Relaxed structures: Mn2CoGe

A uniaxial stress strained Mn2CoGe along [110]. Positive strain is tensile. The atoms and the rest of the lattice relaxed, so that the only stress is the imposed one.

Mn2CoGe (F-43m), +1.2% uniaxial strain along [110], spin-polarized, relaxed in PBEsol (doubtful):
{"group": "Imm2", "cell": {"a": 4.001, "b": 4.041, "c": 5.596}, "sites": [["Co", "2a", 0, 0, 0.5002], ["Ge", "2b", 0, 0.5, 0.2498], ["Mn", "2a", 0, 0, 0.0004], ["Mn", "2b", 0, 0.5, 0.7496]]}

Mn2CoGe (F-43m), +2.4% uniaxial strain along [110], spin-polarized, relaxed in PBEsol (doubtful):
{"group": "Imm2", "cell": {"a": 4.006, "b": 4.089, "c": 5.551}, "sites": [["Co", "2a", 0, 0, 0.5004], ["Ge", "2b", 0, 0.5, 0.2496], ["Mn", "2a", 0, 0, 0.0008], ["Mn", "2b", 0, 0.5, 0.7491]]}

Mn2CoGe (F-43m), +3.6% uniaxial strain along [110], spin-polarized, relaxed in PBEsol (doubtful):
{"group": "Imm2", "cell": {"a": 4.008, "b": 4.137, "c": 5.515}, "sites": [["Co", "2a", 0, 0, 0.4993], ["Ge", "2b", 0, 0.5, 0.7506], ["Mn", "2a", 0, 0, 0.9988], ["Mn", "2b", 0, 0.5, 0.2513]]}

Mn2CoGe (F-43m), +3.6% uniaxial strain along [110], other dimensions held, spin-polarized, relaxed in PBEsol (doubtful):
{"group": "Imm2", "cell": {"a": 3.993, "b": 4.137, "c": 5.648}, "sites": [["Co", "2a", 0, 0, 0.4992], ["Ge", "2b", 0, 0.5, 0.7506], ["Mn", "2a", 0, 0, 0.9986], ["Mn", "2b", 0, 0.5, 0.2515]]}
